Relaxed structures: Zn2Sb

In Zn2Sb, every Zn atom was replaced by Li, Mn, Ag or Au. Each began in the structure of Zn2Sb, and the atoms and the lattice relaxed within its symmetry.

Zn2Sb (P4/nmm), unstable to distortion according to a learned potential, relaxed in PBEsol (VASP):
{"group": "P4/nmm", "origin": 2, "cell": {"a": 4.007, "c": 6.967}, "sites": [["Sb", "2c", 0.25, 0.25, 0.3547], ["Zn", "2a", 0.25, 0.75, 0], ["Zn", "2c", 0.25, 0.25, 0.7536]]}

Li2Sb (P4/nmm), unstable to distortion according to a learned potential, relaxed in PBEsol (VASP):
{"group": "P4/nmm", "origin": 2, "cell": {"a": 3.84, "c": 7.9}, "sites": [["Li", "2a", 0.25, 0.75, 0], ["Li", "2c", 0.25, 0.25, 0.614], ["Sb", "2c", 0.25, 0.25, 0.2563]]}

Au2Sb (P4/nmm), unstable to distortion according to a learned potential, relaxed in PBEsol (VASP):
{"group": "P4/nmm", "origin": 2, "cell": {"a": 4.06, "c": 7.343}, "sites": [["Au", "2a", 0.25, 0.75, 0], ["Au", "2c", 0.25, 0.25, 0.7151], ["Sb", "2c", 0.25, 0.25, 0.3351]]}

Au2Sb (P4/nmm), held on the lattice of Zn2Sb, relaxed in PBEsol (VASP):
{"group": "P4/nmm", "origin": 2, "cell": {"a": 4.006, "c": 6.97}, "sites": [["Au", "2a", 0.25, 0.75, 0], ["Au", "2c", 0.25, 0.25, 0.712], ["Sb", "2c", 0.25, 0.25, 0.3269]]}
